Relaxed structures: TiVGe2Si2

Shear strain was applied to TiVGe2Si2 between [001] and [100]. The strain is the decrease of the right angle between them, in hundredths of a radian. Indices refer to the conventional cell of the ordered crystal (F222). Only the atoms relaxed in the strained cells.

TiVGe2Si2 (F222), relaxed in PBEsol (GPAW):
{"group": "F222", "cell": {"a": 4.778, "b": 8.248, "c": 8.542}, "sites": [["Ge", "8i", 0.25, 0.0862, 0.25], ["Si", "8f", 0, 0.1656, 0], ["Ti", "4d", 0.25, 0.25, 0.75], ["V", "4b", 0, 0, 0.5]]}

TiVGe2Si2 (F222), +1.12% shear strain between [001] and [100], relaxed in PBEsol (GPAW):
{"group": "C2", "cell": {"a": 4.778, "b": 8.249, "c": 4.87, "beta": 118.73}, "sites": [["Ge", "2b", 0, 0.5872, 0.5], ["Ge", "2b", 0, 0.9148, 0.5], ["Si", "2a", 0, 0.1646, 0], ["Si", "2a", 0, 0.8333, 0], ["Ti", "2b", 0, 0.2514, 0.5], ["V", "2a", 0, 0.4988, 0]]}

TiVGe2Si2 (F222), +2.25% shear strain between [001] and [100], relaxed in PBEsol (GPAW):
{"group": "C2", "cell": {"a": 4.778, "b": 8.249, "c": 4.847, "beta": 118.24}, "sites": [["Ge", "2b", 0, 0.5881, 0.5], ["Ge", "2b", 0, 0.9158, 0.5], ["Si", "2a", 0, 0.1635, 0], ["Si", "2a", 0, 0.8321, 0], ["Ti", "2b", 0, 0.2529, 0.5], ["V", "2a", 0, 0.4975, 0]]}

TiVGe2Si2 (F222), +3.38% shear strain between [001] and [100], relaxed in PBEsol (GPAW):
{"group": "C2", "cell": {"a": 4.779, "b": 8.249, "c": 4.823, "beta": 117.74}, "sites": [["Ge", "2b", 0, 0.589, 0.5], ["Ge", "2b", 0, 0.9169, 0.5], ["Si", "2a", 0, 0.1625, 0], ["Si", "2a", 0, 0.831, 0], ["Ti", "2b", 0, 0.2543, 0.5], ["V", "2a", 0, 0.4963, 0]]}
